Cubic PdC2 from first principles

This crystal was modelled from PdN2 (Pa-3) by replacing N by C.

Method
The geometry is from r2SCAN (VASP, 520 eV cutoff) under symmetry constraints. Values from PBEsol (VASP) and the machine-learned potential SevenNet-l3i5 follow a separate relaxation.

Computing times, on virtual CPUs of a shared Intel Xeon server
Method | k-points | One run
r2SCAN (VASP) | 7×7×7 | not given
r2SCAN (GPAW) | 7×7×7 | 3.1 min on 8 CPUs
PBEsol (VASP) | 7×7×7 | not given
SCAN (VASP) | 7×7×7 | not given
SCAN+rVV10 (VASP) | 7×7×7 | not given
SevenNet-l3i5 | n/a | 1.5 s on 1 CPU
PBEsol+DMFT (w2dynamics) | 10×10×10 | not given
One run is the wall time to compute the 12-atom cell from scratch, at fixed geometry with those k-points, plus any analysis of its bands, orbitals and charges, which differs between methods. DMFT's k-points and times are for primitive cells, which can have fewer atoms, and one run covers its bands and all the iterations of its loop.

A machine-learned potential finds that this structure, once disturbed, distorts and gains at least 56 meV per atom. The formation energy's elemental references include diamond-cubic C. The density of states is a broadened average over interpolated bands, and can be 20% or more from the value at the Fermi level itself.

Structure
data_PdC2
_symmetry_space_group_name_H-M 'Pa-3'
_symmetry_Int_Tables_number 205
_cell_length_a 4.977
_cell_length_b 4.977
_cell_length_c 4.977
_cell_angle_alpha 90
_cell_angle_beta 90
_cell_angle_gamma 90
loop_
_atom_site_label
_atom_site_fract_x
_atom_site_fract_y
_atom_site_fract_z
C1 0.423 0.423 0.423
Pd1 0 0 0

Stability
At 0 K, SevenNet-l3i5 finds no imaginary vibration at the zone centre. In r2SCAN it is unstable against its elements.

Properties
Formation energy (eV/atom): r2SCAN gives 1.068, PBEsol gives 1.119, SevenNet-l3i5 gives 0.953
Volume per atom (Å³): r2SCAN gives 10.27, PBEsol gives 9.95, SevenNet-l3i5 gives 10.65
Bulk modulus (GPa): PBEsol gives 213, SevenNet-l3i5 gives 177
Density of states within 0.4 eV of E_F (states/eV per atom): r2SCAN gives 0.31, PBEsol gives 0.32
Highest phonon at Γ (cm⁻¹): PBEsol gives 1417, SevenNet-l3i5 gives 1516

It has no band gap in r2SCAN, and the states at the Fermi level are mainly C p and Pd d. Dynamical mean-field theory (PBEsol+DMFT in w2dynamics; U = 5.2 eV and J = 0.7 eV on Pd d) describes the paramagnet at 600 K. Such results depend on U and J. The paramagnet is a Fermi liquid. It has a mass enhancement of 1.0 and no large unscreened d moment.